Relaxed structures: Sr2CaPd3Sb4

One point defect at a time was put into Sr2CaPd3Sb4: Sb-on-Pd antisite (5-fold site); Sb vacancy (site 2 of 3); Sb vacancy (site 3 of 3). The perfect cell has 30 atoms. Its lattice was held, and the atoms relaxed.

Sr2CaPd3Sb4 (P-4m2), relaxed in r2SCAN:
{"group": "P-4m2", "cell": {"a": 4.639, "c": 11.906}, "sites": [["Ca", "1a", 0, 0, 0], ["Pd", "1b", 0.5, 0.5, 0], ["Pd", "2g", 0, 0.5, 0.3831], ["Sb", "1c", 0.5, 0.5, 0.5], ["Sb", "1d", 0, 0, 0.5], ["Sb", "2g", 0, 0.5, 0.1574], ["Sr", "2g", 0, 0.5, 0.7344]]}

Sr2CaPd3Sb4 (P-4m2), relaxed in PBEsol:
{"group": "P-4m2", "cell": {"a": 4.592, "c": 11.771}, "sites": [["Ca", "1a", 0, 0, 0], ["Pd", "1b", 0.5, 0.5, 0], ["Pd", "2g", 0, 0.5, 0.3812], ["Sb", "1c", 0.5, 0.5, 0.5], ["Sb", "1d", 0, 0, 0.5], ["Sb", "2g", 0, 0.5, 0.1562], ["Sr", "2g", 0, 0.5, 0.735]]}

A neutral Sb-on-Pd antisite (5-fold site) in Sr2CaPd3Sb4 (P-4m2), 30-atom cell, relaxed in r2SCAN:
30
Lattice="4.6392 4.6392 0 -9.2783 4.6392 0 0 0 11.9058" pbc="T T T"
Pd -2.32 6.959 0.037
Pd -2.295 2.323 0.125
Pd 2.295 2.316 0.125
Ca -0.015 4.839 0.054
Ca -4.624 9.078 0.054
Sb -2.337 4.609 1.848
Sb -6.942 4.669 1.848
Sb 2.32 4.639 1.858
Sr 0 2.32 3.026
Sr -4.715 2.387 3.062
Sr -4.563 6.891 3.062
Pd -6.969 4.624 4.518
Pd 2.32 4.639 4.517
Pd -2.309 4.654 4.518
Sb -2.422 2.334 5.791
Sb -0.002 4.74 5.838
Sb -6.856 6.944 5.791
Sb -4.638 9.177 5.838
Sb -4.639 4.639 5.935
Sb -2.32 6.959 5.944
Pd 0.038 6.937 7.351
Pd -4.678 6.98 7.351
Sb 0 2.32 7.617
Sr -6.892 4.54 8.757
Sr 2.32 4.639 8.824
Sr -2.386 4.738 8.757
Sb -4.599 2.356 10
Sb -4.68 6.922 10
Sb 0 2.32 10.444
Ca -4.639 4.639 11.887

A neutral Sb-on-Pd antisite (5-fold site) in Sr2CaPd3Sb4 (P-4m2), 30-atom cell, relaxed in PBEsol:
30
Lattice="4.5923 4.5923 0 -9.1846 4.5923 0 0 0 11.7708" pbc="T T T"
Pd -2.304 2.305 0.104
Ca -0.027 4.8 0.054
Pd -6.88 6.879 0.104
Ca -4.566 8.977 0.054
Sb -6.867 4.619 1.82
Sb -2.317 4.565 1.82
Sb 2.296 4.592 1.807
Sr 0 2.296 2.976
Sr -4.663 2.359 3.03
Sr -4.522 6.826 3.03
Pd 2.296 4.592 4.425
Pd -6.888 4.569 4.45
Pd -2.296 4.616 4.45
Sb -2.377 2.307 5.72
Sb -6.807 6.877 5.72
Sb 0.002 4.683 5.766
Sb -4.594 9.094 5.766
Sb -4.592 4.592 5.881
Sb -2.296 6.888 5.889
Pd -4.638 6.914 7.29
Pd 0.046 6.863 7.29
Sb 0 2.296 7.562
Sr -6.83 4.497 8.669
Sr 2.296 4.592 8.742
Sr -2.354 4.688 8.669
Sb -4.546 2.345 9.904
Sb -4.639 6.839 9.904
Sb 0 2.296 10.373
Ca -4.592 4.592 11.763
Pd -2.296 6.888 11.761

A neutral Sb vacancy (site 2 of 3) in Sr2CaPd3Sb4 (P-4m2), 30-atom cell, relaxed in r2SCAN:
{"group": "C222", "cell": {"a": 6.561, "b": 19.682, "c": 11.906}, "sites": [["Ca", "2a", 0, 0, 0], ["Ca", "4g", 0, 0.3323, 0], ["Pd", "2b", 0, 0.5, 0], ["Pd", "4g", 0, 0.1664, 0], ["Pd", "4k", 0.25, 0.25, 0.3899], ["Pd", "8l", 0.2371, 0.4156, 0.6196], ["Sb", "2c", 0, 0.5, 0.5], ["Sb", "4h", 0, 0.1583, 0.5], ["Sb", "4h", 0, 0.3324, 0.5], ["Sb", "4k", 0.25, 0.25, 0.1619], ["Sb", "8l", 0.2466, 0.4176, 0.8412], ["Sr", "4k", 0.25, 0.25, 0.7315], ["Sr", "8l", 0.2485, 0.0834, 0.2701]]}

A neutral Sb vacancy (site 2 of 3) in Sr2CaPd3Sb4 (P-4m2), 30-atom cell, relaxed in PBEsol:
{"group": "C222", "cell": {"a": 6.494, "b": 19.483, "c": 11.771}, "sites": [["Ca", "2a", 0, 0, 0], ["Ca", "4g", 0, 0.3319, 0], ["Pd", "2b", 0, 0.5, 0], ["Pd", "4g", 0, 0.1663, 0], ["Pd", "4k", 0.25, 0.25, 0.3881], ["Pd", "8l", 0.2389, 0.4162, 0.6206], ["Sb", "2c", 0, 0.5, 0.5], ["Sb", "4h", 0, 0.1586, 0.5], ["Sb", "4h", 0, 0.3327, 0.5], ["Sb", "4k", 0.25, 0.25, 0.1611], ["Sb", "8l", 0.2464, 0.4173, 0.8425], ["Sr", "4k", 0.25, 0.25, 0.7318], ["Sr", "8l", 0.2484, 0.0833, 0.2692]]}

A neutral Sb vacancy (site 3 of 3) in Sr2CaPd3Sb4 (P-4m2), 30-atom cell, relaxed in r2SCAN:
29
Lattice="4.6392 4.6392 0 -9.2783 4.6392 0 0 0 11.9058" pbc="T T T"
Pd -2.537 2.289 0.303
Pd -6.741 6.989 0.303
Sb -7.023 4.643 1.812
Sb -2.255 4.635 1.812
Sb 2.32 4.639 1.889
Sr -0.015 6.947 3.086
Sr -4.624 6.971 3.086
Sr 0 2.32 3.245
Pd -6.971 4.635 4.517
Pd -2.307 4.643 4.517
Pd 2.32 4.639 4.587
Sb -4.639 4.639 5.918
Sb -2.32 6.959 5.947
Sb -2.349 2.343 5.966
Sb -0.02 4.673 5.978
Sb -6.929 6.935 5.966
Sb -4.619 9.245 5.978
Pd 0 2.32 7.222
Pd -4.658 2.364 7.403
Pd -4.62 6.915 7.403
Sr 2.32 4.639 8.551
Sr -6.861 4.553 8.7
Sr -2.417 4.725 8.7
Sb 0.087 6.774 10.147
Sb -4.726 7.144 10.147
Ca -0.055 0.449 11.77
Ca 0.055 4.19 11.77
Pd -2.32 6.959 11.85
Ca -4.639 4.639 11.871

A neutral Sb vacancy (site 3 of 3) in Sr2CaPd3Sb4 (P-4m2), 30-atom cell, relaxed in PBEsol:
29
Lattice="4.5923 4.5923 0 -9.1846 4.5923 0 0 0 11.7708" pbc="T T T"
Pd -2.536 2.26 0.282
Pd -6.648 6.924 0.282
Sb -6.97 4.589 1.771
Sb -2.215 4.595 1.771
Sb 2.296 4.592 1.846
Sr -4.582 6.896 3.044
Sr -0.01 6.881 3.044
Sr 0 2.296 3.195
Pd -6.905 4.589 4.444
Pd -2.28 4.596 4.444
Pd 2.296 4.592 4.509
Sb -4.592 4.592 5.849
Sb -2.314 2.317 5.907
Sb -0.015 4.615 5.918
Sb -6.871 6.868 5.907
Sb -2.296 6.888 5.882
Sb -4.578 9.162 5.918
Pd 0 2.296 7.23
Pd -4.61 2.336 7.344
Pd -4.575 6.849 7.344
Sr 2.296 4.592 8.481
Sr -6.794 4.529 8.614
Sr -2.391 4.656 8.614
Sb 0.052 6.706 10.052
Sb -4.644 7.071 10.052
Ca -0.058 0.486 11.592
Ca 0.058 4.106 11.592
Ca -4.592 4.592 11.74
Pd -2.296 6.888 11.731
